Relaxed structures: Ni3Au2Cd3

Biaxial strain was applied to Ni3Au2Cd3 in the (001) plane. Positive strain is tensile. The atoms and the rest of the lattice relaxed, so that the only stress is the imposed one.

Ni3Au2Cd3 (Pmmm), -0.8% biaxial strain in the (001) plane, relaxed in PBE:
{"group": "Pmmm", "cell": {"a": 3.87, "b": 4.011, "c": 8.211}, "sites": [["Au", "1a", 0, 0, 0], ["Au", "1c", 0, 0, 0.5], ["Cd", "1h", 0.5, 0.5, 0.5], ["Cd", "2r", 0, 0.5, 0.2335], ["Ni", "1f", 0.5, 0.5, 0], ["Ni", "2s", 0.5, 0, 0.2371]]}

Ni3Au2Cd3 (Pmmm), +0.8% biaxial strain in the (001) plane, relaxed in PBE:
{"group": "Pmmm", "cell": {"a": 3.933, "b": 4.076, "c": 8.051}, "sites": [["Au", "1a", 0, 0, 0], ["Au", "1c", 0, 0, 0.5], ["Cd", "1h", 0.5, 0.5, 0.5], ["Cd", "2r", 0, 0.5, 0.2333], ["Ni", "1f", 0.5, 0.5, 0], ["Ni", "2s", 0.5, 0, 0.2365]]}

Ni3Au2Cd3 (Pmmm), +1.6% biaxial strain in the (001) plane, relaxed in PBE:
{"group": "Pmmm", "cell": {"a": 3.964, "b": 4.108, "c": 7.968}, "sites": [["Au", "1a", 0, 0, 0], ["Au", "1c", 0, 0, 0.5], ["Cd", "1h", 0.5, 0.5, 0.5], ["Cd", "2r", 0, 0.5, 0.2332], ["Ni", "1f", 0.5, 0.5, 0], ["Ni", "2s", 0.5, 0, 0.236]]}

Ni3Au2Cd3 (Pmmm), +1.6% biaxial strain in the (001) plane, other dimensions held, relaxed in PBE:
{"group": "Pmmm", "cell": {"a": 3.964, "b": 4.108, "c": 8.129}, "sites": [["Au", "1a", 0, 0, 0], ["Au", "1c", 0, 0, 0.5], ["Cd", "1h", 0.5, 0.5, 0.5], ["Cd", "2r", 0, 0.5, 0.2326], ["Ni", "1f", 0.5, 0.5, 0], ["Ni", "2s", 0.5, 0, 0.2353]]}
